Relaxed structures from a DFT study of interstitial Mo in Ta3N5 (Cmcm)

They can include metastable forms and reference structures, such as a clean host or a free molecule. Learned potentials proposed many of the starting structures, and made any amorphous part.

A periodic cell (MoN50Ta30, charge +4, atomic moments summing to 1.8 μB), relaxed in r2SCAN:
81
Lattice="0 -10.2616 0 0 0 10.2984 -9.6807 -5.1308 0" pbc="T T T"
Ta -7.737 -11.641 0.601
Ta -3.862 -11.631 0.604
Ta -5.749 -6.533 0.58
Ta -1.935 -6.499 0.613
Ta -0.046 -1.403 0.582
N -9.674 -12.261 0.736
N -5.809 -12.258 0.734
N -3.854 -7.083 0.767
N -1.946 -1.942 0.772
N -7.738 -6.833 1.04
N -7.734 -9.746 1.137
N -3.853 -9.78 1.201
N -1.948 -4.646 1.198
N -9.376 -14.91 1.287
N -6.103 -4.65 1.281
Ta -5.795 -13.27 2.564
N -7.746 -12.533 2.567
Ta -7.751 -8.362 2.565
Ta -3.879 -8.281 2.566
Ta -0.017 -8.13 2.565
N -5.779 -7.664 2.568
N -1.928 -7.533 2.566
Mo -7.744 -5.281 2.576
Ta -1.939 -3.147 2.567
N -0.019 -2.552 2.57
N -3.88 -2.437 2.566
N -9.37 -14.912 3.847
N -6.103 -4.654 3.847
N -3.845 -9.781 3.935
N -1.943 -4.647 3.939
N -7.72 -9.747 4
N -7.74 -6.84 4.108
N -9.675 -12.266 4.394
N -5.81 -12.264 4.398
N -3.853 -7.083 4.365
N -1.949 -1.946 4.363
Ta -7.739 -11.644 4.534
Ta -3.863 -11.631 4.529
Ta -1.938 -6.501 4.524
Ta -5.75 -6.536 4.553
Ta -0.049 -1.406 4.551
Ta -9.678 -13.995 5.795
Ta -7.743 -8.955 5.844
Ta -3.876 -8.905 5.764
N -9.635 -8.23 5.846
Ta -1.925 -3.777 5.768
Ta -5.803 -3.733 5.794
N -7.737 -13.378 5.905
N -1.937 -8.297 5.893
N -5.84 -8.231 5.854
N -3.858 -3.171 5.896
N -5.713 -5.592 6.345
N -0.087 -0.462 6.343
N -7.761 -10.748 6.416
N -3.92 -10.747 6.374
N -1.89 -5.615 6.379
N -9.679 -13.033 7.716
N -5.796 -13.027 7.715
Ta -7.733 -12.316 7.716
Ta -3.83 -12.279 7.718
N -7.738 -7.79 7.718
N -3.89 -7.828 7.717
Ta -9.674 -7.094 7.718
Ta -5.788 -7.097 7.715
Ta -1.956 -7.149 7.716
N -1.901 -2.692 7.717
N -7.743 -10.75 9.019
N -3.91 -10.745 9.055
N -5.71 -5.591 9.086
N -1.887 -5.614 9.054
N -0.077 -0.461 9.089
N -7.739 -13.379 9.527
N -1.939 -8.299 9.543
N -3.857 -3.168 9.541
Ta -9.68 -13.992 9.639
Ta -7.741 -8.956 9.581
N -9.635 -8.23 9.587
N -5.844 -8.23 9.584
Ta -5.805 -3.732 9.638
Ta -3.877 -8.901 9.67
Ta -1.925 -3.775 9.664

A periodic cell (MoN50Ta30, charge +2), relaxed in r2SCAN:
81
Lattice="0 -10.2616 0 0 0 10.2984 -9.6807 -5.1308 0" pbc="T T T"
Ta -7.784 -11.647 0.605
Ta -3.838 -11.647 0.6
Ta -5.813 -6.468 0.606
Ta -1.946 -6.509 0.627
Ta -0.003 -1.376 0.632
N -7.741 -7.115 0.738
N -3.897 -7.116 0.735
N -0.026 -7.08 0.78
N -1.926 -1.969 0.766
N -5.812 -12.01 0.943
N -0.037 -9.782 1.208
N -1.917 -4.656 1.212
N -5.809 -4.591 1.158
N -7.501 -9.776 1.279
N -4.142 -9.782 1.268
N -7.79 -12.833 2.575
Mo -5.835 -10.391 2.584
Ta -0.029 -8.266 2.571
Ta -3.957 -8.154 2.568
Ta -7.696 -8.136 2.573
N -1.989 -7.578 2.571
N -9.659 -7.532 2.572
N -5.824 -7.275 2.571
Ta -5.818 -3.117 2.571
Ta -1.934 -3.145 2.573
N -3.835 -2.548 2.574
N -7.496 -9.776 3.869
N -4.128 -9.787 3.87
N -0.038 -9.782 3.939
N -1.91 -4.658 3.935
N -5.799 -4.597 3.984
N -5.814 -12.022 4.218
N -7.742 -7.117 4.404
N -3.9 -7.12 4.407
N -0.03 -7.085 4.366
N -1.925 -1.972 4.378
Ta -7.789 -11.653 4.541
Ta -3.841 -11.649 4.543
Ta -5.815 -6.471 4.545
Ta -1.95 -6.51 4.52
Ta -0.007 -1.375 4.518
Ta -7.753 -8.876 5.796
Ta -3.883 -8.874 5.792
Ta -0.007 -8.908 5.767
Ta -5.818 -3.791 5.808
Ta -1.948 -3.775 5.765
N -7.734 -13.378 5.876
N -1.944 -8.306 5.898
N -5.815 -8.249 5.92
N -0.004 -3.17 5.898
N -3.895 -3.122 5.885
N -7.834 -10.73 6.356
N -3.805 -10.729 6.359
N -9.651 -5.618 6.381
N -5.832 -5.584 6.421
N -1.992 -5.622 6.375
N -5.814 -12.896 7.721
Ta -3.863 -12.25 7.72
Ta -7.751 -12.247 7.724
N -7.752 -7.886 7.722
N -3.877 -7.881 7.721
N 0.001 -7.826 7.723
Ta -5.808 -7.165 7.722
Ta -1.915 -7.143 7.724
N -1.945 -2.705 7.723
Ta -0.021 -2.014 7.723
N -5.82 -5.588 9.023
N -7.821 -10.729 9.088
N -3.796 -10.728 9.083
N -9.65 -5.616 9.064
N -1.981 -5.62 9.067
N -5.817 -8.246 9.524
N -0.005 -3.172 9.549
N -7.732 -13.377 9.569
Ta -7.753 -8.87 9.647
Ta -3.885 -8.872 9.646
N -1.944 -8.304 9.551
Ta -5.818 -3.795 9.621
N -3.899 -3.117 9.565
Ta -0.007 -8.905 9.675
Ta -1.949 -3.771 9.68

A periodic cell (MoN50Ta30, charge +2, atomic moments summing to 1.8 μB), relaxed in r2SCAN:
81
Lattice="0 -10.2616 0 0 0 10.2984 -9.6807 -5.1308 0" pbc="T T T"
Ta -7.81 -11.674 0.575
Ta -3.847 -11.666 0.577
Ta -5.825 -6.472 0.602
Ta -1.968 -6.512 0.627
Ta -0.008 -1.387 0.633
N -7.749 -7.128 0.74
N -3.911 -7.114 0.738
N -0.044 -7.088 0.776
N -1.932 -1.973 0.77
N -5.823 -12.066 0.894
N -0.035 -9.788 1.21
N -1.941 -4.659 1.215
N -5.824 -4.607 1.168
N -7.469 -9.795 1.26
N -4.14 -9.791 1.253
N -7.802 -12.788 2.575
Mo -5.825 -10.524 2.576
Ta -0.051 -8.272 2.571
Ta -7.694 -8.171 2.574
Ta -3.976 -8.179 2.571
N -9.663 -7.557 2.573
N -2.002 -7.602 2.572
N -5.838 -7.306 2.573
Ta -5.846 -3.128 2.573
Ta -1.951 -3.138 2.572
N -3.859 -2.504 2.574
N -7.475 -9.793 3.886
N -4.136 -9.793 3.89
N -0.031 -9.788 3.937
N -1.938 -4.659 3.932
N -5.819 -4.611 3.976
N -5.824 -12.068 4.256
N -7.75 -7.128 4.403
N -3.912 -7.118 4.406
N -0.047 -7.091 4.369
N -1.931 -1.972 4.373
Ta -5.827 -6.475 4.548
Ta -1.97 -6.513 4.519
Ta -0.01 -1.385 4.515
Ta -7.813 -11.675 4.57
Ta -3.846 -11.664 4.57
Ta -7.753 -8.88 5.785
Ta -3.897 -8.879 5.784
Ta -0.026 -8.92 5.769
Ta -5.825 -3.788 5.798
Ta -1.947 -3.783 5.766
N -7.75 -13.387 5.88
N -5.823 -8.252 5.926
N -1.958 -8.312 5.895
N -0.008 -3.177 5.895
N -3.897 -3.134 5.891
N -7.853 -10.736 6.363
N -3.812 -10.733 6.37
N -9.667 -5.628 6.379
N -5.836 -5.583 6.418
N -1.988 -5.629 6.373
N -5.827 -12.9 7.722
Ta -7.768 -12.258 7.724
Ta -3.87 -12.262 7.722
N -7.757 -7.884 7.723
N -3.884 -7.868 7.721
N -0.013 -7.847 7.722
Ta -5.814 -7.162 7.721
Ta -1.933 -7.154 7.723
N -1.948 -2.715 7.723
Ta -0.021 -2.024 7.722
N -5.831 -5.587 9.029
N -7.854 -10.735 9.081
N -3.815 -10.733 9.074
N -9.667 -5.627 9.065
N -1.981 -5.628 9.069
N -5.823 -8.252 9.518
N -7.75 -13.387 9.565
N -1.958 -8.311 9.553
Ta -5.826 -3.791 9.636
N -0.01 -3.178 9.553
N -3.899 -3.132 9.556
Ta -7.753 -8.877 9.658
Ta -3.9 -8.88 9.66
Ta -0.03 -8.919 9.673
Ta -1.948 -3.781 9.675

A periodic cell (MoN50Ta30), relaxed in r2SCAN:
81
Lattice="0 -10.2616 0 0 0 10.2984 -9.6807 -5.1308 0" pbc="T T T"
Ta -7.801 -11.62 0.625
Ta -3.811 -11.634 0.606
Ta -5.809 -6.527 0.596
Ta -1.934 -6.48 0.613
Ta -0.001 -1.343 0.598
N -3.861 -7.063 0.744
N -7.762 -7.066 0.759
N -0.029 -7.125 0.756
N -1.901 -1.986 0.769
N -5.806 -11.776 0.865
Mo -5.809 -9.622 1.142
N -8.032 -9.758 1.239
N -3.593 -9.768 1.229
N -0.011 -9.765 1.225
N -5.807 -4.591 1.222
N -1.942 -4.635 1.227
N -5.812 -7.858 2.48
N -7.741 -12.698 2.553
Ta -7.819 -8.214 2.584
Ta -3.808 -8.222 2.568
Ta -0.006 -8.24 2.567
N -1.893 -7.491 2.587
Ta -5.817 -3.143 2.595
Ta -1.943 -3.105 2.574
N -3.884 -2.429 2.555
N -0.05 -2.371 2.603
N -7.728 -9.779 3.924
N -3.87 -9.778 3.918
N -0.008 -9.766 3.927
N -5.813 -4.662 3.918
N -1.918 -4.637 3.927
N -5.813 -12.256 4.412
N -9.67 -12.222 4.396
N -7.738 -7.077 4.371
N -3.878 -7.08 4.362
N -1.954 -1.964 4.401
Ta -7.745 -11.631 4.54
Ta -3.874 -11.633 4.53
Ta -1.922 -6.482 4.531
Ta -0.014 -1.353 4.523
Ta -5.803 -6.493 4.587
Ta -3.876 -8.897 5.746
Ta -7.738 -8.894 5.755
Ta -0.007 -8.887 5.771
Ta -1.932 -3.752 5.771
Ta -5.812 -3.743 5.78
N -7.743 -13.425 5.914
N -9.672 -8.278 5.907
N -5.803 -8.31 5.918
N -1.94 -8.281 5.915
N -3.874 -3.163 5.905
N -7.73 -10.741 6.37
N -3.894 -10.742 6.365
N -5.799 -5.647 6.371
N -1.927 -5.601 6.376
N -0.027 -0.47 6.377
N -9.66 -12.961 7.721
N -5.805 -12.964 7.708
Ta -7.732 -12.266 7.731
Ta -3.861 -12.269 7.719
N -7.75 -7.823 7.737
N -3.861 -7.817 7.744
Ta -1.911 -7.135 7.726
N -1.949 -2.702 7.714
Ta -0.006 -2.005 7.719
Ta -5.8 -7.174 7.764
N -7.848 -10.74 9.046
N -3.769 -10.742 9.033
N -5.818 -5.624 9.018
N -9.659 -5.592 9.064
N -1.933 -5.595 9.065
N -1.889 -8.262 9.523
N -0.05 -3.123 9.521
N -7.704 -13.389 9.581
Ta -7.814 -8.895 9.639
Ta -3.815 -8.9 9.629
Ta -5.813 -3.833 9.636
N -3.906 -3.13 9.577
Ta -9.672 -14 9.681
N -5.809 -8.464 9.651
Ta -1.951 -3.748 9.688

A periodic cell (MoN50Ta30, charge +6), relaxed in r2SCAN:
81
Lattice="0 -10.2616 0 0 0 10.2984 -9.6807 -5.1308 0" pbc="T T T"
Ta -7.74 -11.668 0.596
Ta -3.868 -11.639 0.599
Ta -5.72 -6.558 0.582
Ta -1.933 -6.506 0.609
Ta -0.082 -1.427 0.577
N -9.676 -12.279 0.732
N -5.811 -12.27 0.733
N -3.853 -7.076 0.772
N -1.949 -1.935 0.778
N -7.737 -9.742 1.106
N -3.852 -9.784 1.191
N -7.741 -6.733 1.182
N -1.947 -4.651 1.189
N -9.349 -14.927 1.306
N -6.123 -4.663 1.296
Ta -5.783 -13.286 2.555
N -7.748 -12.588 2.562
Ta -7.758 -8.459 2.562
Ta -3.87 -8.313 2.564
Ta -0.03 -8.149 2.555
N -5.78 -7.69 2.575
N -1.929 -7.542 2.563
Mo -7.75 -5.364 2.621
Ta -1.947 -3.182 2.565
N -0.019 -2.584 2.577
N -3.879 -2.452 2.563
N -9.326 -14.936 3.819
N -6.158 -4.677 3.815
N -3.852 -9.785 3.942
N -1.937 -4.652 3.948
N -7.717 -9.747 4.024
N -7.746 -6.755 3.994
N -9.673 -12.297 4.393
N -5.815 -12.294 4.398
N -3.845 -7.073 4.359
N -1.961 -1.937 4.357
Ta -7.741 -11.678 4.536
Ta -3.88 -11.641 4.531
Ta -1.926 -6.511 4.525
Ta -5.709 -6.573 4.557
Ta -0.1 -1.443 4.561
Ta -3.883 -8.924 5.771
Ta -0.003 -8.862 5.806
N -9.621 -8.229 5.818
N -5.86 -8.228 5.827
Ta -1.925 -3.796 5.78
Ta -5.803 -3.729 5.81
N -7.741 -13.384 5.896
Ta -7.746 -8.99 5.887
N -1.947 -8.305 5.892
N -3.854 -3.179 5.892
N -5.707 -5.6 6.326
N -0.098 -0.47 6.328
N -7.772 -10.783 6.419
N -3.939 -10.758 6.377
N -1.876 -5.626 6.381
N -5.795 -13.055 7.712
Ta -7.737 -12.346 7.716
N -0.003 -7.933 7.716
N -7.742 -7.806 7.713
N -3.91 -7.83 7.716
Ta -1.968 -7.161 7.717
Ta -5.79 -7.081 7.715
N -1.886 -2.697 7.715
Ta -3.828 -2.028 7.72
Ta -0.001 -1.947 7.718
N -7.745 -10.785 9.012
N -3.925 -10.752 9.05
N -1.88 -5.623 9.049
N -5.701 -5.599 9.1
N -0.091 -0.469 9.103
N -7.739 -13.387 9.536
Ta -7.743 -8.986 9.528
N -1.949 -8.305 9.544
N -3.853 -3.171 9.543
Ta -0.005 -8.862 9.643
N -9.618 -8.226 9.612
N -5.867 -8.224 9.605
Ta -5.805 -3.736 9.646
Ta -3.885 -8.915 9.662
Ta -1.922 -3.791 9.655

A periodic cell (MoN50Ta30, charge +1, atomic moments summing to 0.9 μB), relaxed in r2SCAN:
81
Lattice="0 -10.2616 0 0 0 10.2984 -9.6807 -5.1308 0" pbc="T T T"
Ta -7.782 -11.647 0.612
Ta -3.846 -11.64 0.613
Ta -5.814 -6.462 0.598
Ta -1.95 -6.51 0.63
Ta -0.001 -1.379 0.636
N -7.738 -7.1 0.736
N -3.9 -7.099 0.731
N -0.029 -7.082 0.783
N -1.924 -1.971 0.77
N -5.812 -12.037 0.927
N -0.046 -9.784 1.208
N -1.906 -4.658 1.212
N -5.811 -4.596 1.16
N -7.506 -9.764 1.255
N -4.112 -9.768 1.253
N -7.795 -12.866 2.574
Mo -5.845 -10.437 2.578
Ta -0.035 -8.268 2.57
Ta -3.978 -8.16 2.57
Ta -7.662 -8.145 2.575
N -2 -7.583 2.571
N -9.646 -7.536 2.573
N -5.821 -7.255 2.572
Ta -5.819 -3.118 2.572
Ta -1.928 -3.144 2.572
N -3.829 -2.576 2.574
N -7.508 -9.76 3.893
N -4.11 -9.77 3.891
N -0.048 -9.784 3.939
N -1.904 -4.658 3.935
N -5.797 -4.6 3.982
N -5.816 -12.042 4.225
N -7.739 -7.098 4.407
N -3.901 -7.102 4.413
N -0.032 -7.086 4.362
N -1.925 -1.97 4.373
Ta -7.786 -11.649 4.536
Ta -3.848 -11.641 4.534
Ta -1.953 -6.511 4.517
Ta -0.004 -1.376 4.511
Ta -5.815 -6.463 4.554
Ta -7.754 -8.882 5.782
Ta -3.885 -8.878 5.78
Ta -0.008 -8.907 5.767
Ta -5.817 -3.78 5.798
Ta -1.946 -3.771 5.763
N -7.74 -13.384 5.88
N -1.946 -8.304 5.896
N -5.816 -8.247 5.924
N -0.002 -3.168 5.897
N -3.889 -3.128 5.89
N -7.825 -10.735 6.361
N -3.818 -10.733 6.362
N -9.653 -5.616 6.38
N -5.832 -5.573 6.424
N -1.985 -5.619 6.375
N -5.815 -12.895 7.721
Ta -7.753 -12.255 7.725
Ta -3.863 -12.256 7.722
N -7.75 -7.87 7.722
N -3.875 -7.861 7.722
N -0.006 -7.833 7.723
Ta -5.808 -7.16 7.721
Ta -1.925 -7.14 7.723
N -1.939 -2.704 7.723
Ta -0.01 -2.013 7.722
N -5.817 -5.577 9.022
N -7.822 -10.735 9.084
N -3.818 -10.733 9.082
N -9.654 -5.617 9.064
N -1.979 -5.619 9.069
N -5.816 -8.247 9.519
N -0.003 -3.169 9.55
N -7.738 -13.384 9.564
N -1.946 -8.304 9.553
Ta -5.817 -3.784 9.634
N -3.891 -3.127 9.558
Ta -7.753 -8.878 9.662
Ta -3.885 -8.877 9.658
Ta -0.011 -8.906 9.675
Ta -1.948 -3.769 9.679

A periodic cell (MoN50Ta30, charge +3, atomic moments summing to 0.9 μB), relaxed in r2SCAN:
81
Lattice="0 -10.2616 0 0 0 10.2984 -9.6807 -5.1308 0" pbc="T T T"
Ta -7.806 -11.663 0.572
Ta -3.826 -11.66 0.569
Ta -5.814 -6.472 0.61
Ta -1.955 -6.503 0.625
Ta 0 -1.374 0.63
N -7.742 -7.133 0.74
N -3.9 -7.123 0.739
N -0.033 -7.076 0.777
N -1.922 -1.961 0.766
N -5.814 -12.014 0.927
N -0.02 -9.777 1.21
N -5.812 -4.593 1.16
N -1.939 -4.649 1.213
N -7.445 -9.796 1.289
N -4.162 -9.794 1.275
N -7.786 -12.767 2.576
Mo -5.811 -10.472 2.58
Ta -0.034 -8.263 2.572
Ta -3.947 -8.16 2.57
Ta -7.709 -8.149 2.572
N -1.985 -7.585 2.572
N -9.664 -7.543 2.571
N -5.829 -7.299 2.572
Ta -5.833 -3.123 2.572
Ta -1.944 -3.132 2.572
N -3.852 -2.478 2.574
N -7.444 -9.798 3.857
N -4.151 -9.8 3.863
N -0.017 -9.778 3.939
N -1.933 -4.65 3.933
N -5.806 -4.598 3.983
N -5.815 -12.022 4.231
N -7.742 -7.138 4.402
N -3.902 -7.129 4.405
N -0.037 -7.08 4.37
N -1.921 -1.963 4.377
Ta -5.817 -6.476 4.54
Ta -1.958 -6.503 4.521
Ta -0.003 -1.376 4.519
Ta -7.811 -11.668 4.573
Ta -3.827 -11.662 4.576
Ta -7.743 -8.867 5.801
Ta -3.886 -8.867 5.796
Ta -0.016 -8.912 5.77
Ta -5.817 -3.789 5.813
Ta -1.938 -3.777 5.769
N -7.734 -13.369 5.872
N -1.946 -8.304 5.897
N -5.813 -8.243 5.923
N -0.001 -3.169 5.896
N -3.894 -3.116 5.883
N -7.854 -10.722 6.358
N -3.787 -10.721 6.365
N -9.652 -5.619 6.379
N -5.831 -5.583 6.418
N -1.987 -5.621 6.374
N -9.676 -12.962 7.723
N -5.817 -12.889 7.722
Ta -7.755 -12.239 7.724
Ta -3.86 -12.244 7.721
N -7.75 -7.891 7.723
N -3.875 -7.881 7.721
Ta -5.805 -7.158 7.722
Ta -1.911 -7.145 7.724
N -1.946 -2.705 7.723
Ta -0.024 -2.015 7.722
N -5.822 -5.585 9.028
N -7.847 -10.72 9.086
N -3.782 -10.72 9.078
N -9.65 -5.618 9.064
N -1.978 -5.619 9.068
N -5.814 -8.241 9.52
N -7.733 -13.368 9.574
Ta -7.744 -8.861 9.643
Ta -3.889 -8.867 9.646
N -1.946 -8.301 9.552
Ta -5.817 -3.791 9.619
N -0.002 -3.17 9.552
N -3.898 -3.111 9.565
Ta -0.017 -8.91 9.672
Ta -1.94 -3.772 9.675

A periodic cell (MoN50Ta30, charge +3, atomic moments summing to 2.6 μB), relaxed in r2SCAN:
81
Lattice="0 -10.2616 0 0 0 10.2984 -9.6807 -5.1308 0" pbc="T T T"
Ta -7.795 -11.661 0.587
Ta -3.835 -11.656 0.59
Ta -5.814 -6.501 0.599
Ta -1.942 -6.498 0.614
Ta -0.009 -1.367 0.622
N -7.749 -7.114 0.742
N -3.888 -7.108 0.739
N -0.023 -7.075 0.778
N -1.93 -1.953 0.775
N -5.814 -12.019 0.985
N -0.026 -9.775 1.207
N -5.813 -4.617 1.151
N -1.925 -4.647 1.209
N -7.464 -9.768 1.264
N -4.157 -9.767 1.263
N -7.775 -12.813 2.574
Mo -5.829 -10.457 2.574
Ta -0.02 -8.271 2.571
Ta -7.742 -8.138 2.574
Ta -3.898 -8.146 2.571
N -1.968 -7.578 2.572
N -9.671 -7.54 2.572
N -5.821 -7.371 2.574
Ta -5.827 -3.221 2.57
Ta -1.95 -3.141 2.571
N -3.855 -2.537 2.573
N -7.462 -9.767 3.882
N -4.165 -9.769 3.881
N -0.021 -9.776 3.941
N -1.919 -4.647 3.937
N -5.8 -4.618 3.996
N -5.817 -12.027 4.17
N -7.749 -7.114 4.401
N -3.888 -7.112 4.406
N -0.026 -7.077 4.367
N -1.931 -1.953 4.368
Ta -5.816 -6.501 4.549
Ta -1.942 -6.497 4.532
Ta -0.012 -1.367 4.526
Ta -7.796 -11.662 4.557
Ta -3.838 -11.657 4.555
Ta -7.753 -8.866 5.789
Ta -3.884 -8.862 5.788
Ta -0.007 -8.903 5.772
Ta -5.817 -3.799 5.829
Ta -1.948 -3.769 5.767
N -7.725 -13.368 5.868
N -1.94 -8.297 5.899
N -5.815 -8.238 5.918
N -0.009 -3.163 5.897
N -3.903 -3.107 5.873
N -7.84 -10.725 6.354
N -3.797 -10.721 6.355
N -9.657 -5.612 6.382
N -5.831 -5.594 6.419
N -1.985 -5.613 6.378
N -9.671 -12.958 7.723
N -5.814 -12.907 7.723
Ta -7.754 -12.234 7.723
Ta -3.861 -12.234 7.721
N -7.752 -7.88 7.723
N -3.874 -7.87 7.721
Ta -5.808 -7.166 7.722
Ta -1.917 -7.143 7.723
N -1.954 -2.698 7.722
Ta -0.021 -2.013 7.722
N -5.819 -5.596 9.028
N -7.836 -10.724 9.089
N -3.801 -10.722 9.087
N -9.654 -5.613 9.062
N -1.978 -5.612 9.064
N -1.94 -8.297 9.549
N -5.815 -8.242 9.526
N -7.725 -13.368 9.578
Ta -5.817 -3.798 9.606
N -0.01 -3.164 9.55
N -3.905 -3.106 9.574
Ta -7.754 -8.863 9.655
Ta -3.886 -8.864 9.655
Ta -0.01 -8.903 9.671
Ta -1.948 -3.766 9.675

A periodic cell (MoN50Ta30, charge +5, atomic moments summing to 0.9 μB), relaxed in r2SCAN:
81
Lattice="0 -10.2616 0 0 0 10.2984 -9.6807 -5.1308 0" pbc="T T T"
Ta -7.737 -11.639 0.6
Ta -3.872 -11.63 0.607
Ta -5.735 -6.553 0.561
Ta -1.925 -6.499 0.617
Ta -0.063 -1.421 0.559
N -9.668 -12.274 0.735
N -5.813 -12.27 0.734
N -3.847 -7.072 0.773
N -1.953 -1.935 0.775
N -7.74 -6.826 1.042
N -7.734 -9.739 1.133
N -3.864 -9.775 1.201
N -1.933 -4.642 1.199
N -9.319 -14.925 1.298
N -6.16 -4.662 1.293
Ta -9.676 -13.276 2.564
Ta -5.81 -13.283 2.564
N -7.744 -12.507 2.567
Ta -7.753 -8.376 2.565
Ta -3.867 -8.275 2.566
N -5.788 -7.62 2.569
N -1.918 -7.551 2.565
Mo -7.744 -5.355 2.578
Ta -1.947 -3.144 2.567
N -3.888 -2.453 2.566
N -0.01 -2.507 2.571
N -9.321 -14.93 3.831
N -6.163 -4.67 3.829
N -3.86 -9.775 3.934
N -1.923 -4.642 3.938
N -7.718 -9.741 4.004
N -7.742 -6.831 4.105
N -9.669 -12.281 4.395
N -5.814 -12.28 4.4
N -3.845 -7.071 4.358
N -1.958 -1.938 4.36
Ta -7.739 -11.644 4.533
Ta -3.874 -11.629 4.527
Ta -1.925 -6.5 4.521
Ta -5.735 -6.556 4.572
Ta -0.069 -1.423 4.574
Ta -9.673 -13.986 5.801
Ta -3.869 -8.91 5.766
N -9.635 -8.223 5.843
N -5.84 -8.222 5.848
Ta -1.932 -3.782 5.771
Ta -5.807 -3.723 5.803
N -7.739 -13.371 5.909
Ta -7.742 -8.954 5.851
N -1.936 -8.296 5.891
N -3.859 -3.171 5.893
N -5.69 -5.586 6.34
N -0.107 -0.456 6.341
N -7.762 -10.744 6.418
N -3.919 -10.749 6.373
N -1.891 -5.618 6.377
N -9.679 -13.038 7.718
N -5.796 -13.033 7.715
Ta -7.734 -12.309 7.716
Ta -3.826 -12.278 7.72
N -7.738 -7.777 7.717
N -3.893 -7.83 7.717
Ta -5.783 -7.083 7.715
Ta -1.961 -7.147 7.717
N -1.899 -2.696 7.716
Ta 0 -1.952 7.717
N -7.744 -10.746 9.018
N -3.913 -10.745 9.056
N -5.683 -5.584 9.09
N -1.886 -5.616 9.056
N -0.106 -0.454 9.091
N -7.738 -13.372 9.522
N -1.938 -8.298 9.547
N -3.859 -3.165 9.544
Ta -9.675 -13.984 9.637
Ta -7.741 -8.954 9.574
N -9.635 -8.222 9.591
N -5.845 -8.221 9.587
Ta -5.811 -3.725 9.637
Ta -3.87 -8.906 9.669
Ta -1.933 -3.78 9.663

A periodic cell (MoN50Ta30, charge +5, atomic moments summing to 0.8 μB), relaxed in r2SCAN:
81
Lattice="0 -10.2616 0 0 0 10.2984 -9.6807 -5.1308 0" pbc="T T T"
Ta -7.769 -11.654 0.624
Ta -5.863 -6.537 0.631
Ta -1.96 -6.541 0.636
Ta -0.05 -1.387 0.629
N -5.795 -12.313 0.707
Ta -3.912 -11.568 0.73
N -3.916 -7.16 0.741
N -7.792 -7.129 0.749
N -0.035 -7.124 0.747
N -2.028 -2.048 0.698
N -7.728 -9.803 1.234
N -0.084 -9.808 1.242
N -5.9 -4.691 1.212
N -1.923 -4.69 1.208
N -3.924 -9.753 1.259
N -7.756 -12.728 2.577
Ta -7.808 -8.268 2.574
Ta -0.025 -8.27 2.575
Ta -3.918 -8.191 2.577
N -5.856 -7.506 2.579
N -1.975 -7.512 2.579
Ta -5.856 -3.187 2.575
Ta -1.98 -3.19 2.576
N -3.912 -2.455 2.572
N -0.074 -2.468 2.578
N -7.714 -9.807 3.917
N -3.888 -9.754 3.89
N -0.086 -9.811 3.91
N -5.894 -4.695 3.949
N -1.912 -4.692 3.949
Ta -3.908 -11.567 4.417
N -3.915 -7.164 4.421
N -7.796 -7.131 4.403
N -0.031 -7.13 4.406
N -5.791 -12.324 4.451
Ta -7.763 -11.658 4.528
Ta -5.866 -6.547 4.503
Ta -1.957 -6.542 4.512
N -2.033 -2.055 4.46
Ta -0.054 -1.387 4.518
Ta -3.897 -8.883 5.745
Ta -5.899 -3.767 5.744
Ta -7.806 -8.936 5.753
Ta -0.009 -8.936 5.76
Ta -1.925 -3.757 5.751
N -7.783 -13.465 5.911
N -1.972 -8.329 5.941
N -0.027 -3.222 5.937
N -5.843 -8.294 5.955
N -3.942 -10.803 6.278
N -3.911 -3.567 6.305
N -0.013 -0.52 6.349
N -7.806 -10.777 6.355
N -2.205 -5.649 6.438
N -5.646 -5.664 6.457
N -9.674 -13.036 7.726
N -5.87 -12.894 7.73
Ta -7.762 -12.263 7.73
Ta -3.908 -12.16 7.727
N -7.781 -7.867 7.724
N -3.924 -7.626 7.726
Mo -5.938 -7.313 7.703
Ta -1.879 -7.294 7.723
Ta -3.937 -5.153 7.74
N -1.955 -2.582 7.725
Ta -0.053 -1.999 7.727
N -5.631 -5.648 9.01
N -2.212 -5.644 9.017
N -7.792 -10.771 9.094
N -0.011 -0.515 9.098
N -3.926 -10.794 9.164
N -3.911 -3.547 9.173
N -7.79 -13.457 9.546
N -5.843 -8.279 9.487
N -1.977 -8.322 9.514
N -0.028 -3.215 9.522
Ta -7.8 -8.925 9.691
Ta -3.908 -8.88 9.706
Ta -0.017 -8.932 9.69
Ta -5.904 -3.755 9.712
Ta -1.925 -3.749 9.709
